Relaxed structures: NaAu2

In NaAu2 at 2.5 GPa, every Au atom was replaced by Ag or Pt. Each began in the structure of NaAu2, and the atoms and the lattice relaxed at 2.5 GPa within its symmetry.

NaPt2 (Fd-3m), at 2.5 GPa, relaxed in PBEsol (GPAW):
{"group": "Fd-3m", "origin": 2, "cell": {"a": 7.439}, "sites": [["Na", "8b", 0.125, 0.125, 0.625], ["Pt", "16c", 0, 0, 0]]}
